Crystal record: NbZrTa2N4 (Pmm2)

NbZrTa2N4 was derived from HfZrTa2N4 (Pmm2; itself made from HfN by substitution) by replacing Hf by Nb.

How was it computed?
Structure relaxed by r2SCAN in a DFT program. Relaxed separately: PBEsol.

Computing times, on virtual CPUs of a shared AMD EPYC server
Method | k-points | One run
r2SCAN | 12×7×7 | 72 s on 1 CPU
PBEsol | 12×7×7 | 49 s on 1 CPU
r2SCAN+rVV10 | 12×7×7 | 38 s on 1 CPU
HSE06 | 10×6×6 | 82 s on 4 CPUs
PBEsol+DMFT (w2dynamics) | 12×8×6 | not given
One run is the wall time to compute the 8-atom cell from scratch, at fixed geometry with those k-points, plus any analysis of its bands, orbitals and charges, which differs between methods. DMFT's k-points and times are for primitive cells, which can have fewer atoms, and one run covers its bands and all the iterations of its loop.

The resistivity is only the part that phonons cause in a perfect, ordered crystal, by the Boltzmann equation with harmonic phonons and no thermal expansion. In tests, half of 74 compounds measured 1.1 to 2 times r2SCAN's value, or 1.2 to 2.1 times PBEsol's, in part from their defects. A quarter measured more, carbides often several times as much, and a few about a third less than was computed. Spin-orbit coupling is left out, and can matter with Ta: in tests with Ta, W, Re, Ir and Pt, leaving it out put the resistivity 4 to 36% low. The mean over directions is the inverse of the mean conductivity, and is near a polycrystal's value.

Where are the atoms?
data_NbZrTa2N4
_symmetry_space_group_name_H-M 'Pmm2'
_symmetry_Int_Tables_number 25
_cell_length_a 3.007
_cell_length_b 5.571
_cell_length_c 5.222
_cell_angle_alpha 90
_cell_angle_beta 90
_cell_angle_gamma 90
loop_
_atom_site_label
_atom_site_fract_x
_atom_site_fract_y
_atom_site_fract_z
N1 0.5 0.2532 0.9902
N2 0 0.2589 0.5098
Zr1 0.5 0 0.3333
Nb1 0 0.5 0.1647
Ta1 0 0 0.8336
Ta2 0.5 0.5 0.6684

What does the calculation predict?
Property | Method and value
Formation energy (eV/atom) | r2SCAN gives −1.410, PBEsol gives −1.422
Volume per atom (Å³) | r2SCAN gives 10.94, PBEsol gives 10.73
Resistivity from phonons at 300 K (mean over directions), in μΩ cm | r2SCAN gives 31.3, PBEsol gives 23.5
Bulk modulus (GPa) | PBEsol gives 328

It has no band gap in r2SCAN, and the states at the Fermi level are mainly Ta d and Zr d. It has none in HSE06 either. Dynamical mean-field theory (PBEsol+DMFT in w2dynamics; U = 3.1 eV and J = 0.48 eV on Nb d; a static U of 6 eV on N p) describes the paramagnet at 600 K. Such results depend on U and J, and some true Mott insulators stay metals. The paramagnet is a Fermi liquid. It has a mass enhancement of 1.0 and no large unscreened d moment.

What is known of its stability?
At 0 K, r2SCAN finds no imaginary vibration in a supercell of 128 atoms.